Crystal record: HfPd5Zn (P4/mmm)

HfPd5Zn was built from NbPd5Zn (P4/mmm) by replacing Nb by Hf.

Method
Our DFT code relaxed the cell in r2SCAN, with our DFT code's soft PAW datasets, plane waves to 500 eV, Gaussian smearing of 0.1 eV. A copy was also relaxed with the hybrid HSE06 (our DFT code) and PBEsol (our DFT code).

Computing times, on virtual CPUs of a shared AMD EPYC server
Method | k-points | One run
r2SCAN (our DFT code) | 9×9×5 | 53 s on 1 CPU
PBEsol (our DFT code) | 9×9×5 | 29 s on 1 CPU
TPSS (VASP) | 9×9×5 | not given
HSE06 (our DFT code) | 7×7×4 | 38 s on 4 CPUs
One run is the wall time to compute the 7-atom cell from scratch, at fixed geometry with those k-points, plus any analysis of its bands, orbitals and charges, which differs between methods.

The resistivity is only the part that phonons cause in a perfect, ordered crystal, by the Boltzmann equation with harmonic phonons and no thermal expansion. In tests, half of 74 compounds measured 1.1 to 2 times r2SCAN's value, or 1.2 to 2.1 times PBEsol's, in part from their defects. A quarter measured more, carbides often several times as much, and a few about a third less than was computed. Spin-orbit coupling is left out, and can matter with Hf: in tests with Ta, W, Re, Ir and Pt, leaving it out put the resistivity 4 to 36% low. The mean over directions is the inverse of the mean conductivity, and is near a polycrystal's value. HSE06 tends to make a metal's bands too wide and its moments too large, so a GGA is often nearer to measurement. The density of states is a broadened average over interpolated bands, and can be 20% or more from the value at the Fermi level itself.

Structure
The crystal is tetragonal, P4/mmm (No. 123), with a = 4.033 Å, c = 6.905 Å. Its sites are Zn 1d (1/2, 1/2, 1/2); Hf 1a (0, 0, 0); Pd 1c (1/2, 1/2, 0), 4i (0, 1/2, 0.278).

Properties
Property | r2SCAN | HSE06 | PBEsol
Formation energy (eV/atom) | −0.628 | −0.767 | −0.592
Volume per atom (Å³) | 16.05 | 16.17 | 15.74
Resistivity from phonons at 300 K (mean over directions), in μΩ cm | 9.94 | n/a | 12.11
Bulk modulus (GPa) | n/a | 146 | 164
Density of states at E_F (states/eV per atom) | 0.41 | 0.28 | 0.54
Shear modulus (GPa) | n/a | 56 | 62

It has no band gap in r2SCAN. It has none in HSE06 either.

Stability
At 0 K, r2SCAN finds no imaginary vibration in a supercell of 126 atoms.